Monoclinic Mg2Hg8S2Te7Se from first principles

Mg2Hg8S2Te7Se was built from MgZn4SSe4 (R3m; itself made from Zn5SSe4 by substitution) by replacing Zn by Hg, then replacing 87.5% of the Se by Te in an ordered pattern.

How was it computed?
r2SCAN: meta-GGA DFT (VASP), gave the structure
PBEsol: plane-wave DFT (VASP), relaxed for itself

Computing times, on virtual CPUs of a shared Intel Xeon server
Method | k-points | One run
r2SCAN (VASP) | 5×3×1 | 3.7 min on 6 CPUs
PBEsol (VASP) | 5×3×1 | 5 min on 2 CPUs
HSE06 (VASP) | 3×2×1 | 3.9 min on 16 CPUs
One run is the wall time to compute the 20-atom cell from scratch, at fixed geometry with those k-points, plus any analysis of its bands, orbitals and charges, which differs between methods.

The formation energy's elemental references include the S8 molecule.

Where are the atoms?
The crystal is monoclinic (Pm). Its primitive cell in extended XYZ format, in Å:
20
Lattice="2.2626 0 3.919 6.7631 -0.0111 -3.9047 2.2317 18.3802 -1.2885" pbc="T T T"
Mg 4.365 14.677 -2.52
Mg 9.131 14.721 -2.659
S 4.51 2.683 0.009
S 6.766 2.792 -3.907
Hg 4.506 0.091 0.011
Hg 6.755 0.246 -3.9
Hg 4.484 3.342 -2.589
Hg 2.286 3.393 1.293
Hg 6.747 7.255 -1.283
Hg 2.255 7.321 -1.302
Hg 4.509 11.214 0.01
Hg 6.741 11.145 -3.892
Te 4.491 6.21 -2.593
Te 2.26 6.267 1.308
Te 6.746 10.086 -1.282
Te 2.256 10.152 -1.302
Te 6.734 13.959 -3.888
Te 4.447 17.476 -2.568
Te 9.026 17.522 -2.598
Se 4.511 13.945 0.008

What does the calculation predict?
Property | Method and value
Formation energy (eV/atom) | r2SCAN gives −0.365, PBEsol gives −0.285
Volume per atom (Å³) | r2SCAN gives 32.48, PBEsol gives 31.75

It has no band gap in r2SCAN.

What is known of its stability?
At 0 K, the machine-learned potential PET-MAD-S 1.6 finds no imaginary vibration in a supercell of 80 atoms. Its r2SCAN energy of mixing from MgHg4SSe4 and MgHg4STe4 in the R3m structure is −11 meV/atom.